Relaxed structures: TiPtGe

The amount of V in TiPtGe was varied, by putting it in place of one Ge atom in cells of 24 and 12 atoms. In each cell the atoms and the lattice relaxed.

V substituting for Ge in TiPtGe (F-43m), 12.5% V, spin-polarized, relaxed in r2SCAN (VASP):
{"group": "F-43m", "cell": {"a": 11.934}, "sites": [["Ge", "4c", 0.25, 0.25, 0.25], ["Ge", "24f", 0, 0, 0.2515], ["Pt", "16e", 0.1246, 0.1246, 0.1246], ["Pt", "16e", 0.1277, 0.1277, 0.6277], ["Ti", "4a", 0, 0, 0], ["Ti", "4b", 0, 0, 0.5], ["Ti", "24g", 0.0024, 0.25, 0.25], ["V", "4d", 0.25, 0.25, 0.75]]}

V substituting for Ge in TiPtGe (F-43m), 12.5% V, spin-polarized, relaxed in PBEsol (VASP):
{"group": "F-43m", "cell": {"a": 11.863}, "sites": [["Ge", "4c", 0.25, 0.25, 0.25], ["Ge", "24f", 0, 0, 0.2517], ["Pt", "16e", 0.1245, 0.1245, 0.1245], ["Pt", "16e", 0.1285, 0.1285, 0.6285], ["Ti", "4a", 0, 0, 0], ["Ti", "4b", 0, 0, 0.5], ["Ti", "24g", 0.0027, 0.25, 0.25], ["V", "4d", 0.25, 0.25, 0.75]]}

V substituting for Ge in TiPtGe (F-43m), 25% V, spin-polarized, relaxed in r2SCAN (VASP):
{"group": "P-43m", "cell": {"a": 5.99}, "sites": [["Ge", "3d", 0, 0, 0.5], ["Pt", "4e", 0.2507, 0.2507, 0.7493], ["Ti", "1a", 0, 0, 0], ["Ti", "3c", 0, 0.5, 0.5], ["V", "1b", 0.5, 0.5, 0.5]]}

V substituting for Ge in TiPtGe (F-43m), 25% V, spin-polarized, relaxed in PBEsol (VASP) (doubtful):
{"group": "P-43m", "cell": {"a": 5.947}, "sites": [["Ge", "3d", 0, 0, 0.5], ["Pt", "4e", 0.256, 0.256, 0.744], ["Ti", "1a", 0, 0, 0], ["Ti", "3c", 0, 0.5, 0.5], ["V", "1b", 0.5, 0.5, 0.5]]}
